Relaxed structures: MgTiPdIn

In MgTiPdIn, one In atom in 8 was replaced by Ge or Cd. All runs used one cell of 32 atoms, in which the atoms and the lattice relaxed.

MgTiPdIn (P4mm), relaxed in optPBE-vdW (VASP):
{"group": "P4mm", "cell": {"a": 3.13, "c": 7.611}, "sites": [["In", "1b", 0.5, 0.5, 0.3049], ["Mg", "1a", 0, 0, 0.0008], ["Pd", "1b", 0.5, 0.5, 0.7807], ["Ti", "1a", 0, 0, 0.5713]]}

MgTiPdIn (P4mm), relaxed in r2SCAN+SOC (our DFT code):
{"group": "P4mm", "cell": {"a": 3.099, "c": 7.56}, "sites": [["In", "1b", 0.5, 0.5, 0.3055], ["Mg", "1a", 0, 0, 0.0018], ["Pd", "1b", 0.5, 0.5, 0.779], ["Ti", "1a", 0, 0, 0.5715]]}

MgTiPdIn (P4mm), relaxed in HSE06 (our DFT code):
{"group": "P4mm", "cell": {"a": 3.106, "c": 7.56}, "sites": [["In", "1b", 0.5, 0.5, 0.3083], ["Mg", "1a", 0, 0, 0.9997], ["Pd", "1b", 0.5, 0.5, 0.7779], ["Ti", "1a", 0, 0, 0.5717]]}

Ge substituting for In in MgTiPdIn (P4mm), 1 in 8, relaxed in r2SCAN (our DFT code):
{"group": "I4mm", "cell": {"a": 8.752, "c": 15.015}, "sites": [["Ge", "2a", 0, 0, 0.163], ["In", "2a", 0, 0, 0.6521], ["In", "4b", 0, 0.5, 0.1521], ["In", "8c", 0.2486, 0.2486, 0.6512], ["Mg", "8d", 0, 0.2454, 0.0027], ["Mg", "8d", 0, 0.2536, 0.5005], ["Pd", "2a", 0, 0, 0.3961], ["Pd", "2a", 0, 0, 0.8825], ["Pd", "4b", 0, 0.5, 0.3875], ["Pd", "8c", 0.2497, 0.2497, 0.8908], ["Ti", "8d", 0, 0.2426, 0.2833], ["Ti", "8d", 0, 0.2522, 0.786]]}

Ge substituting for In in MgTiPdIn (P4mm), 1 in 8, relaxed in PBEsol (our DFT code):
{"group": "I4mm", "cell": {"a": 8.649, "c": 15.075}, "sites": [["Ge", "2a", 0, 0, 0.1634], ["In", "2a", 0, 0, 0.653], ["In", "4b", 0, 0.5, 0.1524], ["In", "8c", 0.2493, 0.2493, 0.6516], ["Mg", "8d", 0, 0.2459, 0.0027], ["Mg", "8d", 0, 0.2529, 0.5009], ["Pd", "2a", 0, 0, 0.3944], ["Pd", "2a", 0, 0, 0.8836], ["Pd", "4b", 0, 0.5, 0.3877], ["Pd", "8c", 0.2497, 0.2497, 0.8904], ["Ti", "8d", 0, 0.2434, 0.283], ["Ti", "8d", 0, 0.2523, 0.7854]]}

Ge substituting for In in MgTiPdIn (P4mm), 1 in 8, relaxed in optPBE-vdW (VASP):
{"group": "I4mm", "cell": {"a": 8.849, "c": 15.075}, "sites": [["Ge", "2a", 0, 0, 0.1611], ["In", "2a", 0, 0, 0.652], ["In", "4b", 0, 0.5, 0.1521], ["In", "8c", 0.2492, 0.2492, 0.6508], ["Mg", "8d", 0, 0.2454, 0.0024], ["Mg", "8d", 0, 0.2537, 0.5002], ["Pd", "2a", 0, 0, 0.3972], ["Pd", "2a", 0, 0, 0.8835], ["Pd", "4b", 0, 0.5, 0.3883], ["Pd", "8c", 0.2495, 0.2495, 0.8917], ["Ti", "8d", 0, 0.2419, 0.2832], ["Ti", "8d", 0, 0.2522, 0.7859]]}

Ge substituting for In in MgTiPdIn (P4mm), 1 in 8, relaxed in r2SCAN+SOC (our DFT code):
{"group": "I4mm", "cell": {"a": 8.749, "c": 15.015}, "sites": [["Ge", "2a", 0, 0, 0.1628], ["In", "2a", 0, 0, 0.652], ["In", "4b", 0, 0.5, 0.1521], ["In", "8c", 0.2486, 0.2486, 0.6512], ["Mg", "8d", 0, 0.2455, 0.0027], ["Mg", "8d", 0, 0.2536, 0.5006], ["Pd", "2a", 0, 0, 0.3962], ["Pd", "2a", 0, 0, 0.8826], ["Pd", "4b", 0, 0.5, 0.3875], ["Pd", "8c", 0.2497, 0.2497, 0.8908], ["Ti", "8d", 0, 0.2426, 0.2832], ["Ti", "8d", 0, 0.2522, 0.7859]]}

Ge substituting for In in MgTiPdIn (P4mm), 1 in 8, relaxed in HSE06 (our DFT code):
{"group": "I4mm", "cell": {"a": 8.764, "c": 15.042}, "sites": [["Ge", "2a", 0, 0, 0.1666], ["In", "2a", 0, 0, 0.6522], ["In", "4b", 0, 0.5, 0.1539], ["In", "8c", 0.2486, 0.2486, 0.6526], ["Mg", "8d", 0, 0.2459, 0.0016], ["Mg", "8d", 0, 0.2543, 0.4995], ["Pd", "2a", 0, 0, 0.3975], ["Pd", "2a", 0, 0, 0.8821], ["Pd", "4b", 0, 0.5, 0.3858], ["Pd", "8c", 0.2496, 0.2496, 0.8897], ["Ti", "8d", 0, 0.2425, 0.2839], ["Ti", "8d", 0, 0.2507, 0.786]]}

Cd substituting for In in MgTiPdIn (P4mm), 1 in 8, relaxed in r2SCAN (our DFT code):
{"group": "I4mm", "cell": {"a": 8.773, "c": 15.046}, "sites": [["Cd", "2a", 0, 0, 0.1505], ["In", "2a", 0, 0, 0.6516], ["In", "4b", 0, 0.5, 0.153], ["In", "8c", 0.2474, 0.2474, 0.1526], ["Mg", "8d", 0, 0.2498, 0.0017], ["Mg", "8d", 0, 0.2502, 0.5014], ["Pd", "2a", 0, 0, 0.3892], ["Pd", "2a", 0, 0, 0.8912], ["Pd", "4b", 0, 0.5, 0.3897], ["Pd", "8c", 0.25, 0.25, 0.3891], ["Ti", "8d", 0, 0.249, 0.7852], ["Ti", "8d", 0, 0.2501, 0.2857]]}

Cd substituting for In in MgTiPdIn (P4mm), 1 in 8, relaxed in PBEsol (our DFT code):
{"group": "I4mm", "cell": {"a": 8.695, "c": 15.027}, "sites": [["Cd", "2a", 0, 0, 0.1509], ["In", "2a", 0, 0, 0.6518], ["In", "4b", 0, 0.5, 0.1536], ["In", "8c", 0.2473, 0.2473, 0.153], ["Mg", "8d", 0, 0.2498, 0.0019], ["Mg", "8d", 0, 0.2504, 0.5017], ["Pd", "2a", 0, 0, 0.3891], ["Pd", "2a", 0, 0, 0.8906], ["Pd", "4b", 0, 0.5, 0.3889], ["Pd", "8c", 0.25, 0.25, 0.3887], ["Ti", "8d", 0, 0.2488, 0.785], ["Ti", "8d", 0, 0.2499, 0.2856]]}

Cd substituting for In in MgTiPdIn (P4mm), 1 in 8, relaxed in optPBE-vdW (VASP):
{"group": "I4mm", "cell": {"a": 8.86, "c": 15.146}, "sites": [["Cd", "2a", 0, 0, 0.1505], ["In", "2a", 0, 0, 0.6514], ["In", "4b", 0, 0.5, 0.1528], ["In", "8c", 0.2473, 0.2473, 0.1524], ["Mg", "8d", 0, 0.2498, 0.0011], ["Mg", "8d", 0, 0.2502, 0.5009], ["Pd", "2a", 0, 0, 0.3897], ["Pd", "2a", 0, 0, 0.8916], ["Pd", "4b", 0, 0.5, 0.3904], ["Pd", "8c", 0.2499, 0.2499, 0.3899], ["Ti", "8d", 0, 0.2489, 0.7851], ["Ti", "8d", 0, 0.2503, 0.2858]]}

Cd substituting for In in MgTiPdIn (P4mm), 1 in 8, relaxed in r2SCAN+SOC (our DFT code):
{"group": "I4mm", "cell": {"a": 8.771, "c": 15.041}, "sites": [["Cd", "2a", 0, 0, 0.1504], ["In", "2a", 0, 0, 0.6516], ["In", "4b", 0, 0.5, 0.153], ["In", "8c", 0.2474, 0.2474, 0.1525], ["Mg", "8d", 0, 0.2498, 0.0018], ["Mg", "8d", 0, 0.2502, 0.5015], ["Pd", "2a", 0, 0, 0.3892], ["Pd", "2a", 0, 0, 0.8912], ["Pd", "4b", 0, 0.5, 0.3897], ["Pd", "8c", 0.25, 0.25, 0.3891], ["Ti", "8d", 0, 0.249, 0.7852], ["Ti", "8d", 0, 0.2501, 0.2857]]}

Cd substituting for In in MgTiPdIn (P4mm), 1 in 8, relaxed in HSE06 (our DFT code):
{"group": "I4mm", "cell": {"a": 8.786, "c": 15.053}, "sites": [["Cd", "2a", 0, 0, 0.1513], ["In", "2a", 0, 0, 0.653], ["In", "4b", 0, 0.5, 0.1543], ["In", "8c", 0.2474, 0.2474, 0.154], ["Mg", "8d", 0, 0.25, 0.0007], ["Mg", "8d", 0, 0.2502, 0.5004], ["Pd", "2a", 0, 0, 0.3888], ["Pd", "2a", 0, 0, 0.8913], ["Pd", "4b", 0, 0.5, 0.3897], ["Pd", "8c", 0.2499, 0.2499, 0.8885], ["Ti", "8d", 0, 0.2491, 0.7853], ["Ti", "8d", 0, 0.2501, 0.2857]]}
